Relaxed structures: RhPdNi2Ge2

In RhPdNi2Ge2, every Rh atom was replaced by Cu, Ru or Ir. Each began in the structure of RhPdNi2Ge2, and the atoms and the lattice relaxed within its symmetry.

RhPdNi2Ge2 (P4mm), relaxed in LDA (VASP):
{"group": "P4mm", "cell": {"a": 3.516, "c": 6.193}, "sites": [["Ge", "1a", 0, 0, 0.7496], ["Ge", "1b", 0.5, 0.5, 0.2505], ["Ni", "2c", 0, 0.5, 0.0002], ["Pd", "1b", 0.5, 0.5, 0.6418], ["Rh", "1a", 0, 0, 0.3587]]}

RhPdNi2Ge2 (P4mm), relaxed in MS1 (VASP):
{"group": "P4mm", "cell": {"a": 3.525, "c": 6.253}, "sites": [["Ge", "1a", 0, 0, 0.7488], ["Ge", "1b", 0.5, 0.5, 0.2517], ["Ni", "2c", 0, 0.5, 0.0004], ["Pd", "1b", 0.5, 0.5, 0.6408], ["Rh", "1a", 0, 0, 0.3588]]}

RhPdNi2Ge2 (P4mm), relaxed in HSE06 (our DFT code):
{"group": "P4mm", "cell": {"a": 3.535, "c": 6.258}, "sites": [["Ge", "1a", 0, 0, 0.7509], ["Ge", "1b", 0.5, 0.5, 0.2493], ["Ni", "2c", 0, 0.5, 0.9999], ["Pd", "1b", 0.5, 0.5, 0.6397], ["Rh", "1a", 0, 0, 0.3613]]}

RhPdNi2Ge2 (P4mm), relaxed in HSE03 (our DFT code):
{"group": "P4mm", "cell": {"a": 3.538, "c": 6.263}, "sites": [["Ge", "1a", 0, 0, 0.7506], ["Ge", "1b", 0.5, 0.5, 0.2495], ["Ni", "2c", 0, 0.5, 0], ["Pd", "1b", 0.5, 0.5, 0.6398], ["Rh", "1a", 0, 0, 0.3611]]}

CuPdNi2Ge2 (P4mm), unstable to distortion according to a learned potential, relaxed in PBEsol (our DFT code):
{"group": "P4mm", "cell": {"a": 3.642, "c": 5.953}, "sites": [["Cu", "1a", 0, 0, 0.3302], ["Ge", "1a", 0, 0, 0.7404], ["Ge", "1b", 0.5, 0.5, 0.2562], ["Ni", "2c", 0, 0.5, 0.0056], ["Pd", "1b", 0.5, 0.5, 0.6631]]}

CuPdNi2Ge2 (P4mm), unstable to distortion according to a learned potential, relaxed in LDA (VASP):
{"group": "P4mm", "cell": {"a": 3.621, "c": 5.899}, "sites": [["Cu", "1a", 0, 0, 0.3279], ["Ge", "1a", 0, 0, 0.7395], ["Ge", "1b", 0.5, 0.5, 0.2568], ["Ni", "2c", 0, 0.5, 0.0058], ["Pd", "1b", 0.5, 0.5, 0.6651]]}

CuPdNi2Ge2 (P4mm), unstable to distortion according to a learned potential, relaxed in MS1 (VASP):
{"group": "P4mm", "cell": {"a": 3.633, "c": 5.959}, "sites": [["Cu", "1a", 0, 0, 0.3312], ["Ge", "1a", 0, 0, 0.7408], ["Ge", "1b", 0.5, 0.5, 0.2555], ["Ni", "2c", 0, 0.5, 0.0062], ["Pd", "1b", 0.5, 0.5, 0.661]]}

CuPdNi2Ge2 (P4mm), unstable to distortion according to a learned potential, relaxed in r2SCAN+rVV10 (our DFT code):
{"group": "P4mm", "cell": {"a": 3.653, "c": 5.945}, "sites": [["Cu", "1a", 0, 0, 0.3307], ["Ge", "1a", 0, 0, 0.7424], ["Ge", "1b", 0.5, 0.5, 0.2541], ["Ni", "2c", 0, 0.5, 0.0058], ["Pd", "1b", 0.5, 0.5, 0.6623]]}

CuPdNi2Ge2 (P4mm), unstable to distortion according to a learned potential, relaxed in HSE06 (our DFT code):
{"group": "P4mm", "cell": {"a": 3.66, "c": 5.997}, "sites": [["Cu", "1a", 0, 0, 0.3375], ["Ge", "1a", 0, 0, 0.7489], ["Ge", "1b", 0.5, 0.5, 0.2489], ["Ni", "2c", 0, 0.5, 0.005], ["Pd", "1b", 0.5, 0.5, 0.6557]]}

CuPdNi2Ge2 (P4mm), unstable to distortion according to a learned potential, relaxed in HSE03 (our DFT code):
{"group": "P4mm", "cell": {"a": 3.665, "c": 6.0}, "sites": [["Cu", "1a", 0, 0, 0.3369], ["Ge", "1a", 0, 0, 0.7487], ["Ge", "1b", 0.5, 0.5, 0.2492], ["Ni", "2c", 0, 0.5, 0.0051], ["Pd", "1b", 0.5, 0.5, 0.656]]}

RuPdNi2Ge2 (P4mm), relaxed in PBEsol (our DFT code):
{"group": "P4mm", "cell": {"a": 3.538, "c": 6.222}, "sites": [["Ge", "1a", 0, 0, 0.7473], ["Ge", "1b", 0.5, 0.5, 0.2514], ["Ni", "2c", 0, 0.5, 0.0006], ["Pd", "1b", 0.5, 0.5, 0.6447], ["Ru", "1a", 0, 0, 0.3563]]}

RuPdNi2Ge2 (P4mm), relaxed in LDA (VASP):
{"group": "P4mm", "cell": {"a": 3.518, "c": 6.184}, "sites": [["Ge", "1a", 0, 0, 0.7478], ["Ge", "1b", 0.5, 0.5, 0.2508], ["Ni", "2c", 0, 0.5, 0.0005], ["Pd", "1b", 0.5, 0.5, 0.6451], ["Ru", "1a", 0, 0, 0.3563]]}

RuPdNi2Ge2 (P4mm), relaxed in MS1 (VASP):
{"group": "P4mm", "cell": {"a": 3.522, "c": 6.256}, "sites": [["Ge", "1a", 0, 0, 0.7476], ["Ge", "1b", 0.5, 0.5, 0.2514], ["Ni", "2c", 0, 0.5, 0.001], ["Pd", "1b", 0.5, 0.5, 0.6429], ["Ru", "1a", 0, 0, 0.3572]]}

RuPdNi2Ge2 (P4mm), relaxed in r2SCAN+rVV10 (our DFT code):
{"group": "P4mm", "cell": {"a": 3.544, "c": 6.215}, "sites": [["Ge", "1a", 0, 0, 0.7479], ["Ge", "1b", 0.5, 0.5, 0.2508], ["Ni", "2c", 0, 0.5, 0.0006], ["Pd", "1b", 0.5, 0.5, 0.645], ["Ru", "1a", 0, 0, 0.3562]]}

RuPdNi2Ge2 (P4mm), relaxed in HSE06 (our DFT code):
{"group": "P4mm", "cell": {"a": 3.523, "c": 6.286}, "sites": [["Ge", "1a", 0, 0, 0.7503], ["Ge", "1b", 0.5, 0.5, 0.2479], ["Ni", "2c", 0, 0.5, 0.0001], ["Pd", "1b", 0.5, 0.5, 0.6416], ["Ru", "1a", 0, 0, 0.361]]}

RuPdNi2Ge2 (P4mm), relaxed in HSE03 (our DFT code):
{"group": "P4mm", "cell": {"a": 3.529, "c": 6.285}, "sites": [["Ge", "1a", 0, 0, 0.7498], ["Ge", "1b", 0.5, 0.5, 0.2485], ["Ni", "2c", 0, 0.5, 0.0002], ["Pd", "1b", 0.5, 0.5, 0.6419], ["Ru", "1a", 0, 0, 0.3604]]}

IrPdNi2Ge2 (P4mm), relaxed in PBEsol (our DFT code):
{"group": "P4mm", "cell": {"a": 3.559, "c": 6.197}, "sites": [["Ge", "1a", 0, 0, 0.7496], ["Ge", "1b", 0.5, 0.5, 0.2516], ["Ir", "1a", 0, 0, 0.3559], ["Ni", "2c", 0, 0.5, 0.0007], ["Pd", "1b", 0.5, 0.5, 0.6423]]}

IrPdNi2Ge2 (P4mm), relaxed in LDA (VASP):
{"group": "P4mm", "cell": {"a": 3.542, "c": 6.163}, "sites": [["Ge", "1a", 0, 0, 0.7506], ["Ge", "1b", 0.5, 0.5, 0.2508], ["Ir", "1a", 0, 0, 0.3559], ["Ni", "2c", 0, 0.5, 0.0005], ["Pd", "1b", 0.5, 0.5, 0.6427]]}

IrPdNi2Ge2 (P4mm), relaxed in MS1 (VASP):
{"group": "P4mm", "cell": {"a": 3.546, "c": 6.2}, "sites": [["Ge", "1a", 0, 0, 0.7487], ["Ge", "1b", 0.5, 0.5, 0.253], ["Ir", "1a", 0, 0, 0.3549], ["Ni", "2c", 0, 0.5, 0.0018], ["Pd", "1b", 0.5, 0.5, 0.6409]]}

IrPdNi2Ge2 (P4mm), relaxed in r2SCAN+rVV10 (our DFT code):
{"group": "P4mm", "cell": {"a": 3.565, "c": 6.186}, "sites": [["Ge", "1a", 0, 0, 0.75], ["Ge", "1b", 0.5, 0.5, 0.2514], ["Ir", "1a", 0, 0, 0.3555], ["Ni", "2c", 0, 0.5, 0.0007], ["Pd", "1b", 0.5, 0.5, 0.6426]]}

IrPdNi2Ge2 (P4mm), relaxed in HSE06 (our DFT code):
{"group": "P4mm", "cell": {"a": 3.553, "c": 6.231}, "sites": [["Ge", "1a", 0, 0, 0.7517], ["Ge", "1b", 0.5, 0.5, 0.2498], ["Ir", "1a", 0, 0, 0.3585], ["Ni", "2c", 0, 0.5, 0.0007], ["Pd", "1b", 0.5, 0.5, 0.6396]]}

IrPdNi2Ge2 (P4mm), relaxed in HSE03 (our DFT code):
{"group": "P4mm", "cell": {"a": 3.558, "c": 6.233}, "sites": [["Ge", "1a", 0, 0, 0.7514], ["Ge", "1b", 0.5, 0.5, 0.25], ["Ir", "1a", 0, 0, 0.3583], ["Ni", "2c", 0, 0.5, 0.0007], ["Pd", "1b", 0.5, 0.5, 0.6398]]}
